Monoclinic W3Mo5N8 from first principles

The starting structure is that of MoN (P6_3mc), with 3/8 of the Mo replaced by W in one ordered arrangement.

VASP relaxed the cell in PBE, with PBE PAW potentials (N, Mo_sv, W_sv), a 520 eV cutoff, Gaussian smearing of 0.1 eV. A copy was also relaxed with the machine-learned potential PET-OMat-S.

Computing times, on virtual CPUs of a shared server
Method | k-points | One run
PBE (VASP) | 7×7×6 | 3.4 min on 6 CPUs
r2SCAN (VASP) | 7×7×6 | 3.8 min on 8 CPUs
PET-OMat-S | n/a | under 1 s on 1 CPU
One run is the wall time to compute the 16-atom cell from scratch, at fixed geometry with those k-points, plus any analysis of its bands, orbitals and charges, which differs between methods.

The density of states is a broadened average over interpolated bands, and can be 20% or more from the value at the Fermi level itself.

Property | Method and value
Formation energy (eV/atom) | PBE gives −0.352, PET-OMat-S gives −0.418
Volume per atom (Å³) | PBE gives 10.20, PET-OMat-S gives 10.18
Density of states within 0.4 eV of E_F (states/eV per atom) | PBE gives 0.40

It has no band gap in PBE, and the states at the Fermi level are mainly Mo d and W d. Local-orbital PBE in the program SIESTA disagrees on the formation energy, giving −0.547 eV/atom.

At 0 K, PET-OMat-S finds it unstable, with imaginary vibration at the zone centre (down to 59i cm⁻¹).

The crystal is monoclinic, Cm (No. 8), with a = 9.948 Å, b = 5.748 Å, c = 5.707 Å, β = 90.1°. Its sites are N 4b (0.084, 0.249, 0.738), 2a (0.166, 0, 0.261), 4b (0.416, 0.252, 0.238), 2a (0.833, 0, 0.762), 2a (0.668, 0, 0.224), 2a (0.333, 0, 0.728); Mo 4b (0.252, 0.268, 0.490), 2a (0.493, 0, 0.994), 2a (0.506, 0, 0.494), 2a (0.011, 0, 0.989); W 4b (0.248, 0.232, 0.990), 2a (0.989, 0, 0.490).